Relaxed structures: Fe5Si3

In Fe5Si3, one Fe atom in 20 (15-fold site) was replaced by Ti or Pd. All runs used one cell of 32 atoms, in which the atoms and the lattice relaxed.

Ti substituting for Fe (15-fold site) in Fe5Si3 (P63/mcm), 1 in 20, spin-polarized, relaxed in r2SCAN:
{"group": "Amm2", "cell": {"a": 9.323, "b": 11.966, "c": 6.631}, "sites": [["Fe", "2a", 0, 0, 0.2004], ["Fe", "4c", 0.2526, 0, 0.8066], ["Fe", "4d", 0, 0.1211, 0.8855], ["Fe", "4e", 0.5, 0.1229, 0.8782], ["Fe", "8f", 0.1248, 0.1625, 0.5012], ["Fe", "8f", 0.2481, 0.123, 0.1161], ["Fe", "8f", 0.3746, 0.1617, 0.4973], ["Si", "2a", 0, 0, 0.6051], ["Si", "2b", 0.5, 0, 0.6064], ["Si", "4c", 0.2469, 0, 0.3973], ["Si", "4d", 0, 0.2044, 0.2002], ["Si", "4e", 0.5, 0.207, 0.1947], ["Si", "8f", 0.2508, 0.2038, 0.8008], ["Ti", "2b", 0.5, 0, 0.2018]]}

Ti substituting for Fe (15-fold site) in Fe5Si3 (P63/mcm), 1 in 20, spin-polarized, relaxed in PBEsol:
{"group": "Amm2", "cell": {"a": 9.251, "b": 11.636, "c": 6.571}, "sites": [["Fe", "2a", 0, 0, 0.237], ["Fe", "4c", 0.2516, 0, 0.7702], ["Fe", "4d", 0, 0.12, 0.8818], ["Fe", "4e", 0.5, 0.1229, 0.8834], ["Fe", "8f", 0.1245, 0.166, 0.502], ["Fe", "8f", 0.2494, 0.1232, 0.1236], ["Fe", "8f", 0.3744, 0.1624, 0.4937], ["Si", "2a", 0, 0, 0.6075], ["Si", "2b", 0.5, 0, 0.6099], ["Si", "4c", 0.2428, 0, 0.3965], ["Si", "4d", 0, 0.198, 0.199], ["Si", "4e", 0.5, 0.2099, 0.1966], ["Si", "8f", 0.2499, 0.1971, 0.8038], ["Ti", "2b", 0.5, 0, 0.1983]]}

Ti substituting for Fe (15-fold site) in Fe5Si3 (P63/mcm), 1 in 20, spin-polarized, relaxed in r2SCAN+rVV10:
{"group": "Amm2", "cell": {"a": 9.299, "b": 11.934, "c": 6.615}, "sites": [["Fe", "2a", 0, 0, 0.2008], ["Fe", "4c", 0.2524, 0, 0.8061], ["Fe", "4d", 0, 0.121, 0.8855], ["Fe", "4e", 0.5, 0.1228, 0.8781], ["Fe", "8f", 0.1248, 0.1626, 0.5012], ["Fe", "8f", 0.248, 0.1229, 0.1162], ["Fe", "8f", 0.3746, 0.1617, 0.4972], ["Si", "2a", 0, 0, 0.6052], ["Si", "2b", 0.5, 0, 0.6063], ["Si", "4c", 0.2468, 0, 0.3974], ["Si", "4d", 0, 0.2044, 0.2003], ["Si", "4e", 0.5, 0.207, 0.1947], ["Si", "8f", 0.2509, 0.2037, 0.8008], ["Ti", "2b", 0.5, 0, 0.2016]]}

Pd substituting for Fe (15-fold site) in Fe5Si3 (P63/mcm), 1 in 20, spin-polarized, relaxed in r2SCAN:
{"group": "Amm2", "cell": {"a": 9.347, "b": 11.671, "c": 6.724}, "sites": [["Fe", "2a", 0, 0, 0.2382], ["Fe", "4c", 0.2516, 0, 0.7621], ["Fe", "4d", 0, 0.118, 0.8842], ["Fe", "4e", 0.5, 0.1181, 0.88], ["Fe", "8f", 0.1245, 0.1668, 0.5011], ["Fe", "8f", 0.2456, 0.1195, 0.1177], ["Fe", "8f", 0.3742, 0.1663, 0.498], ["Pd", "2b", 0.5, 0, 0.235], ["Si", "2a", 0, 0, 0.6051], ["Si", "2b", 0.5, 0, 0.6063], ["Si", "4c", 0.2448, 0, 0.3979], ["Si", "4d", 0, 0.1991, 0.2005], ["Si", "4e", 0.5, 0.2042, 0.1973], ["Si", "8f", 0.2491, 0.1984, 0.801]]}

Pd substituting for Fe (15-fold site) in Fe5Si3 (P63/mcm), 1 in 20, spin-polarized, relaxed in PBEsol:
{"group": "Amm2", "cell": {"a": 9.274, "b": 11.532, "c": 6.632}, "sites": [["Fe", "2a", 0, 0, 0.2408], ["Fe", "4c", 0.249, 0, 0.7595], ["Fe", "4d", 0, 0.1194, 0.8806], ["Fe", "4e", 0.5, 0.1208, 0.8802], ["Fe", "8f", 0.1243, 0.1675, 0.5009], ["Fe", "8f", 0.2458, 0.1204, 0.1199], ["Fe", "8f", 0.374, 0.1657, 0.4985], ["Pd", "2b", 0.5, 0, 0.2303], ["Si", "2a", 0, 0, 0.6058], ["Si", "2b", 0.5, 0, 0.6099], ["Si", "4c", 0.2432, 0, 0.397], ["Si", "4d", 0, 0.1975, 0.1983], ["Si", "4e", 0.5, 0.2044, 0.1978], ["Si", "8f", 0.2497, 0.1973, 0.8023]]}

Pd substituting for Fe (15-fold site) in Fe5Si3 (P63/mcm), 1 in 20, spin-polarized, relaxed in r2SCAN+rVV10:
{"group": "Amm2", "cell": {"a": 9.32, "b": 11.646, "c": 6.707}, "sites": [["Fe", "2a", 0, 0, 0.2381], ["Fe", "4c", 0.2515, 0, 0.7626], ["Fe", "4d", 0, 0.1179, 0.8844], ["Fe", "4e", 0.5, 0.1181, 0.8801], ["Fe", "8f", 0.1245, 0.1668, 0.5012], ["Fe", "8f", 0.2457, 0.1194, 0.1175], ["Fe", "8f", 0.3742, 0.1662, 0.4979], ["Pd", "2b", 0.5, 0, 0.2345], ["Si", "2a", 0, 0, 0.6051], ["Si", "2b", 0.5, 0, 0.6063], ["Si", "4c", 0.2447, 0, 0.3979], ["Si", "4d", 0, 0.1992, 0.2006], ["Si", "4e", 0.5, 0.2042, 0.1972], ["Si", "8f", 0.2493, 0.1984, 0.801]]}
